Relaxed structures: TaIr

In TaIr, every Ir atom was replaced by Cu, Ru or Rh. Each began in the structure of TaIr, and the atoms and the lattice relaxed within its symmetry.

TaIr (Pnma), relaxed in rev-vdW-DF2 (VASP):
{"group": "Pnma", "cell": {"a": 5.21, "b": 4.494, "c": 5.54}, "sites": [["Ir", "4c", 0.0797, 0.25, 0.3642], ["Ta", "4c", 0.1394, 0.25, 0.8834]]}

TaIr (Pnma), relaxed in r2SCAN+SOC (our DFT code) (doubtful: it relaxed to a cell whose proportions differ from the given one's by over 8%):
{"group": "Pnma", "cell": {"a": 5.794, "b": 4.321, "c": 5.318}, "sites": [["Ir", "4c", 0.0441, 0.25, 0.3292], ["Ta", "4c", 0.1669, 0.25, 0.8577]]}

TaCu (Pnma), unstable to distortion according to a learned potential, relaxed in PBEsol (our DFT code):
{"group": "Pnma", "cell": {"a": 5.255, "b": 4.239, "c": 5.267}, "sites": [["Cu", "4c", 0.0715, 0.25, 0.3756], ["Ta", "4c", 0.1425, 0.25, 0.8728]]}

TaCu (Pnma), unstable to distortion according to a learned potential, relaxed in rev-vdW-DF2 (VASP):
{"group": "Pnma", "cell": {"a": 5.247, "b": 4.295, "c": 5.312}, "sites": [["Cu", "4c", 0.0737, 0.25, 0.3749], ["Ta", "4c", 0.1405, 0.25, 0.8726]]}

TaCu (Pnma), unstable to distortion according to a learned potential, relaxed in r2SCAN+SOC (our DFT code):
{"group": "Pnma", "cell": {"a": 5.39, "b": 4.196, "c": 5.267}, "sites": [["Cu", "4c", 0.0674, 0.25, 0.3752], ["Ta", "4c", 0.1464, 0.25, 0.8719]]}

TaRu (Pnma), relaxed in r2SCAN (our DFT code):
{"group": "Pnma", "cell": {"a": 5.357, "b": 4.433, "c": 5.375}, "sites": [["Ru", "4c", 0.08, 0.25, 0.3486], ["Ta", "4c", 0.1479, 0.25, 0.8761]]}

TaRu (Pnma), relaxed in PBEsol (our DFT code):
{"group": "Pnma", "cell": {"a": 5.265, "b": 4.43, "c": 5.377}, "sites": [["Ru", "4c", 0.0824, 0.25, 0.3532], ["Ta", "4c", 0.1453, 0.25, 0.8793]]}

TaRu (Pnma), relaxed in rev-vdW-DF2 (VASP):
{"group": "Pnma", "cell": {"a": 5.301, "b": 4.45, "c": 5.408}, "sites": [["Ru", "4c", 0.0819, 0.25, 0.3523], ["Ta", "4c", 0.146, 0.25, 0.8789]]}

TaRu (Pnma), relaxed in r2SCAN+SOC (our DFT code):
{"group": "Pnma", "cell": {"a": 5.359, "b": 4.432, "c": 5.37}, "sites": [["Ru", "4c", 0.0798, 0.25, 0.3485], ["Ta", "4c", 0.1477, 0.25, 0.8757]]}

TaRh (Pnma), relaxed in r2SCAN (our DFT code):
{"group": "Pnma", "cell": {"a": 5.248, "b": 4.442, "c": 5.463}, "sites": [["Rh", "4c", 0.078, 0.25, 0.3633], ["Ta", "4c", 0.1473, 0.25, 0.8824]]}

TaRh (Pnma), relaxed in PBEsol (our DFT code):
{"group": "Pnma", "cell": {"a": 5.154, "b": 4.436, "c": 5.467}, "sites": [["Rh", "4c", 0.081, 0.25, 0.3661], ["Ta", "4c", 0.1418, 0.25, 0.8834]]}

TaRh (Pnma), relaxed in rev-vdW-DF2 (VASP):
{"group": "Pnma", "cell": {"a": 5.196, "b": 4.454, "c": 5.497}, "sites": [["Rh", "4c", 0.0807, 0.25, 0.3656], ["Ta", "4c", 0.1425, 0.25, 0.8833]]}

TaRh (Pnma), relaxed in r2SCAN+SOC (our DFT code):
{"group": "Pnma", "cell": {"a": 5.253, "b": 4.442, "c": 5.457}, "sites": [["Rh", "4c", 0.0776, 0.25, 0.3628], ["Ta", "4c", 0.1474, 0.25, 0.8819]]}

TaCu (Pnma), held on the lattice of TaIr, relaxed in r2SCAN (our DFT code):
{"group": "Pnma", "cell": {"a": 5.315, "b": 4.456, "c": 5.488}, "sites": [["Cu", "4c", 0.0759, 0.25, 0.3751], ["Ta", "4c", 0.1424, 0.25, 0.8729]]}

TaCu (Pnma), held on the lattice of TaIr, relaxed in PBEsol (our DFT code):
{"group": "Pnma", "cell": {"a": 5.152, "b": 4.474, "c": 5.515}, "sites": [["Cu", "4c", 0.0798, 0.25, 0.3745], ["Ta", "4c", 0.1372, 0.25, 0.8735]]}

TaCu (Pnma), held on the lattice of TaIr, relaxed in rev-vdW-DF2 (VASP):
{"group": "Pnma", "cell": {"a": 5.206, "b": 4.495, "c": 5.542}, "sites": [["Cu", "4c", 0.0794, 0.25, 0.3739], ["Ta", "4c", 0.1363, 0.25, 0.8731]]}

TaCu (Pnma), held on the lattice of TaIr, relaxed in r2SCAN+SOC (our DFT code) (doubtful: it relaxed to a cell whose proportions differ from the given one's by over 8%):
{"group": "Pnma", "cell": {"a": 5.795, "b": 4.322, "c": 5.316}, "sites": [["Cu", "4c", 0.0584, 0.25, 0.3728], ["Ta", "4c", 0.1497, 0.25, 0.8693]]}
